Relaxed structures: Si3Sn

Biaxial strain was applied to Si3Sn in the (001) plane. Positive strain is tensile. The atoms and the rest of the lattice relaxed, so that the only stress is the imposed one.

Si3Sn (P-4m2), -1.6% biaxial strain in the (001) plane, relaxed in PBE (GPAW):
{"group": "P-4m2", "cell": {"a": 3.998, "c": 5.863}, "sites": [["Si", "1c", 0.5, 0.5, 0.5], ["Si", "2g", 0, 0.5, 0.725], ["Sn", "1a", 0, 0, 0]]}

Si3Sn (P-4m2), -0.8% biaxial strain in the (001) plane, relaxed in PBE (GPAW):
{"group": "P-4m2", "cell": {"a": 4.03, "c": 5.827}, "sites": [["Si", "1c", 0.5, 0.5, 0.5], ["Si", "2g", 0, 0.5, 0.725], ["Sn", "1a", 0, 0, 0]]}

Si3Sn (P-4m2), +0.8% biaxial strain in the (001) plane, relaxed in PBE (GPAW):
{"group": "P-4m2", "cell": {"a": 4.095, "c": 5.754}, "sites": [["Si", "1c", 0.5, 0.5, 0.5], ["Si", "2g", 0, 0.5, 0.7251], ["Sn", "1a", 0, 0, 0]]}

Si3Sn (P-4m2), +1.6% biaxial strain in the (001) plane, relaxed in PBE (GPAW):
{"group": "P-4m2", "cell": {"a": 4.128, "c": 5.717}, "sites": [["Si", "1c", 0.5, 0.5, 0.5], ["Si", "2g", 0, 0.5, 0.7251], ["Sn", "1a", 0, 0, 0]]}

Si3Sn (P-4m2), +1.6% biaxial strain in the (001) plane, other dimensions held, relaxed in PBE (GPAW):
{"group": "P-4m2", "cell": {"a": 4.128, "c": 5.79}, "sites": [["Si", "1c", 0.5, 0.5, 0.5], ["Si", "2g", 0, 0.5, 0.7254], ["Sn", "1a", 0, 0, 0]]}
